Relaxed structures: SnGe3Te4

Biaxial strain was applied to SnGe3Te4 in the (10-10) plane. Positive strain is tensile. Indices refer to the conventional cell of the ordered crystal (R-3m). The atoms and the rest of the lattice relaxed, so that the only stress is the imposed one.

SnGe3Te4 (R-3m), unstable to distortion according to a learned potential, relaxed in PBE (CP2K):
{"group": "R-3m", "cell": {"a": 4.342, "c": 42.674}, "sites": [["Ge", "3a", 0, 0, 0], ["Ge", "6c", 0, 0, 0.2528], ["Sn", "3b", 0, 0, 0.5], ["Te", "6c", 0, 0, 0.1205], ["Te", "6c", 0, 0, 0.3736]]}

SnGe3Te4 (R-3m), +0.8% biaxial strain in the (10-10) plane, relaxed in PBEsol (VASP):
{"group": "C2/m", "cell": {"a": 7.299, "b": 4.271, "c": 14.206, "beta": 99.53}, "sites": [["Ge", "2a", 0, 0, 0], ["Ge", "4i", 0.2465, 0.5, 0.241], ["Sn", "2d", 0, 0.5, 0.5], ["Te", "4i", 0.12, 0, 0.3607], ["Te", "4i", 0.1267, 0.5, 0.8795]]}

SnGe3Te4 (R-3m), +0.8% biaxial strain in the (10-10) plane, relaxed in PBE (CP2K):
{"group": "C2/m", "cell": {"a": 7.482, "b": 4.376, "c": 14.543, "beta": 99.59}, "sites": [["Ge", "2a", 0, 0, 0], ["Ge", "4i", 0.2469, 0.5, 0.2416], ["Sn", "2d", 0, 0.5, 0.5], ["Te", "4i", 0.1203, 0, 0.3615], ["Te", "4i", 0.1265, 0.5, 0.8791]]}

SnGe3Te4 (R-3m), +1.6% biaxial strain in the (10-10) plane, relaxed in PBEsol (VASP):
{"group": "C2/m", "cell": {"a": 7.256, "b": 4.305, "c": 14.299, "beta": 99.07}, "sites": [["Ge", "2a", 0, 0, 0], ["Ge", "4i", 0.2463, 0.5, 0.241], ["Sn", "2d", 0, 0.5, 0.5], ["Te", "4i", 0.1198, 0, 0.3607], ["Te", "4i", 0.1268, 0.5, 0.8794]]}

SnGe3Te4 (R-3m), +1.6% biaxial strain in the (10-10) plane, relaxed in PBE (CP2K):
{"group": "C2/m", "cell": {"a": 7.445, "b": 4.411, "c": 14.642, "beta": 99.2}, "sites": [["Ge", "2a", 0, 0, 0], ["Ge", "4i", 0.2467, 0.5, 0.2417], ["Sn", "2d", 0, 0.5, 0.5], ["Te", "4i", 0.12, 0, 0.3615], ["Te", "4i", 0.1266, 0.5, 0.8791]]}

SnGe3Te4 (R-3m), +2.4% biaxial strain in the (10-10) plane, relaxed in PBEsol (VASP):
{"group": "C2/m", "cell": {"a": 7.212, "b": 4.339, "c": 14.392, "beta": 98.6}, "sites": [["Ge", "2a", 0, 0, 0], ["Ge", "4i", 0.2461, 0.5, 0.2411], ["Sn", "2d", 0, 0.5, 0.5], ["Te", "4i", 0.1196, 0, 0.3607], ["Te", "4i", 0.1269, 0.5, 0.8794]]}

SnGe3Te4 (R-3m), +2.4% biaxial strain in the (10-10) plane, relaxed in PBE (CP2K):
{"group": "C2/m", "cell": {"a": 7.409, "b": 4.445, "c": 14.74, "beta": 98.81}, "sites": [["Ge", "2a", 0, 0, 0], ["Ge", "4i", 0.2464, 0.5, 0.2417], ["Sn", "2d", 0, 0.5, 0.5], ["Te", "4i", 0.1198, 0, 0.3615], ["Te", "4i", 0.1267, 0.5, 0.8791]]}

SnGe3Te4 (R-3m), +2.4% biaxial strain in the (10-10) plane, other dimensions held, relaxed in PBEsol (VASP):
{"group": "C2/m", "cell": {"a": 7.339, "b": 4.339, "c": 14.441, "beta": 99.75}, "sites": [["Ge", "2a", 0, 0, 0], ["Ge", "4i", 0.2468, 0.5, 0.2411], ["Sn", "2d", 0, 0.5, 0.5], ["Te", "4i", 0.1203, 0, 0.3609], ["Te", "4i", 0.1266, 0.5, 0.8794]]}

SnGe3Te4 (R-3m), +2.4% biaxial strain in the (10-10) plane, other dimensions held, relaxed in PBE (CP2K):
{"group": "C2/m", "cell": {"a": 7.519, "b": 4.445, "c": 14.782, "beta": 99.76}, "sites": [["Ge", "2a", 0, 0, 0], ["Ge", "4i", 0.2469, 0.5, 0.2418], ["Sn", "2d", 0, 0.5, 0.5], ["Te", "4i", 0.1204, 0, 0.3616], ["Te", "4i", 0.1265, 0.5, 0.879]]}
